Relaxed structures: H2HfTeO6

In H2HfTeO6, every Hf atom was replaced by Ti or Zr. Each began in the structure of H2HfTeO6, and the atoms and the lattice relaxed within its symmetry.

H2HfTeO6 (R-3), unstable to distortion according to a learned potential, relaxed in r2SCAN (VASP):
{"group": "R-3", "cell": {"a": 4.638, "c": 14.502}, "sites": [["H", "6c", 0, 0, 0.2416], ["Hf", "3a", 0, 0, 0], ["O", "18f", 0.014, 0.3629, 0.9125], ["Te", "3b", 0, 0, 0.5]]}

H2TiTeO6 (R-3), unstable to distortion according to a learned potential, relaxed in PBE (VASP):
{"group": "R-3", "cell": {"a": 4.618, "c": 14.104}, "sites": [["H", "6c", 0, 0, 0.2467], ["O", "18f", 0.0016, 0.6865, 0.2493], ["Te", "3b", 0, 0, 0.5], ["Ti", "3a", 0, 0, 0]]}

H2ZrTeO6 (R-3), unstable to distortion according to a learned potential, relaxed in PBE (VASP):
{"group": "R-3", "cell": {"a": 4.698, "c": 14.813}, "sites": [["H", "6c", 0, 0, 0.2409], ["O", "18f", 0.016, 0.6504, 0.9123], ["Te", "3b", 0, 0, 0.5], ["Zr", "3a", 0, 0, 0]]}

H2TiTeO6 (R-3), held on the lattice of H2HfTeO6, relaxed in r2SCAN (VASP):
{"group": "R-3", "cell": {"a": 4.638, "c": 14.502}, "sites": [["H", "6c", 0, 0, 0.2459], ["O", "18f", 0.0039, 0.3212, 0.2483], ["Te", "3b", 0, 0, 0.5], ["Ti", "3a", 0, 0, 0]]}

H2TiTeO6 (R-3), held on the lattice of H2HfTeO6, relaxed in PBE (VASP):
{"group": "R-3", "cell": {"a": 4.686, "c": 14.683}, "sites": [["H", "6c", 0, 0, 0.2463], ["O", "18f", 0.002, 0.6835, 0.2489], ["Te", "3b", 0, 0, 0.5], ["Ti", "3a", 0, 0, 0]]}
